Relaxed structures: Al4Se3S

Biaxial strain was applied to Al4Se3S in the (0001) plane. Positive strain is tensile. The atoms and the rest of the lattice relaxed, so that the only stress is the imposed one.

Al4Se3S (P3m1), -0.5% biaxial strain in the (0001) plane, relaxed in PBE+D3(BJ) (GPAW):
{"group": "P3m1", "cell": {"a": 3.667, "c": 16.149}, "sites": [["Al", "1a", 0, 0, 0.4152], ["Al", "1a", 0, 0, 0.5741], ["Al", "1b", "1/3", "2/3", 0.0818], ["Al", "1b", "1/3", "2/3", 0.9231], ["S", "1b", "1/3", "2/3", 0.3523], ["Se", "1b", "1/3", "2/3", 0.6487], ["Se", "1c", "2/3", "1/3", 0.1564], ["Se", "1c", "2/3", "1/3", 0.8484]]}

Al4Se3S (P3m1), -1% biaxial strain in the (0001) plane, relaxed in PBE+D3(BJ) (GPAW):
{"group": "P3m1", "cell": {"a": 3.649, "c": 16.191}, "sites": [["Al", "1a", 0, 0, 0.4154], ["Al", "1a", 0, 0, 0.574], ["Al", "1b", "1/3", "2/3", 0.0816], ["Al", "1b", "1/3", "2/3", 0.9232], ["S", "1b", "1/3", "2/3", 0.3521], ["Se", "1b", "1/3", "2/3", 0.6489], ["Se", "1c", "2/3", "1/3", 0.1565], ["Se", "1c", "2/3", "1/3", 0.8482]]}

Al4Se3S (P3m1), -1.5% biaxial strain in the (0001) plane, relaxed in PBE+D3(BJ) (GPAW):
{"group": "P3m1", "cell": {"a": 3.63, "c": 16.232}, "sites": [["Al", "1a", 0, 0, 0.4156], ["Al", "1a", 0, 0, 0.5738], ["Al", "1b", "1/3", "2/3", 0.0814], ["Al", "1b", "1/3", "2/3", 0.9234], ["S", "1b", "1/3", "2/3", 0.3519], ["Se", "1b", "1/3", "2/3", 0.6491], ["Se", "1c", "2/3", "1/3", 0.1567], ["Se", "1c", "2/3", "1/3", 0.848]]}

Al4Se3S (P3m1), -1.5% biaxial strain in the (0001) plane, other dimensions held, relaxed in PBE+D3(BJ) (GPAW):
{"group": "P3m1", "cell": {"a": 3.63, "c": 16.104}, "sites": [["Al", "1a", 0, 0, 0.415], ["Al", "1a", 0, 0, 0.5743], ["Al", "1b", "1/3", "2/3", 0.0819], ["Al", "1b", "1/3", "2/3", 0.923], ["S", "1b", "1/3", "2/3", 0.351], ["Se", "1b", "1/3", "2/3", 0.65], ["Se", "1c", "2/3", "1/3", 0.1577], ["Se", "1c", "2/3", "1/3", 0.8471]]}
